Li2CrO4 (Cmcm)

Li2CrO4 was derived from Na2CrO4 (Cmcm) by replacing Na by Li.

PBEsol: plane-wave DFT (VASP), gave the structure
PBE0: hybrid DFT (VASP), at the PBEsol geometry
PET-OMAD-S: machine-learned potential, relaxed for itself

Computing times, on virtual CPUs of a shared server
Method | k-points | One run
PBEsol (VASP) | 5×5×3 | 4.3 min on 1 CPU
PBE0 (VASP) | 3×3×2 | 12 min on 4 CPUs
PET-OMAD-S | n/a | under 1 s on 1 CPU
One run is the wall time to compute the 14-atom cell from scratch, at fixed geometry with those k-points, plus any analysis of its bands, orbitals and charges, which differs between methods.

The PBE0 k-mesh misses a band edge, which was reached by a step of 0.25 eV along the PBEsol bands. The properties listed below are for a state with no moment on Cr.

The crystal is orthorhombic (Cmcm). Its primitive cell in extended XYZ format, in Å:
14
Lattice="2.8268 -4.2156 0 2.8268 4.2156 0 0 0 6.243" pbc="T T T"
O 2.827 2.065 3.345
O 2.827 -2.065 0.224
O 2.827 -2.065 2.898
O 2.827 2.065 6.019
O 1.321 0.204 1.561
O 4.332 -0.204 4.682
O 4.332 0.204 1.561
O 1.321 -0.204 4.682
Li 2.827 2.816 1.561
Li 2.827 -2.816 4.682
Li 2.827 0 0
Li 2.827 0 3.121
Cr 2.827 -3.009 1.561
Cr 2.827 3.009 4.682

Cr has 4 O at 1.64 to 1.66 Å.

Band gap (eV): PBEsol gives 2.41, PBE0 gives 4.55
Formation energy (eV/atom): PBEsol gives −2.063
Volume per atom (Å³): PBEsol gives 10.63, PET-OMAD-S gives 10.63
Bulk modulus (GPa): PET-OMAD-S gives 54
Harmonic-mean hole mass (m_e): PBEsol gives 1.89

In PBEsol the gap is direct; the valence edge is mainly O p; the conduction edge is mainly Cr d.

At 0 K, PET-OMAD-S finds no imaginary vibration in a supercell of 56 atoms.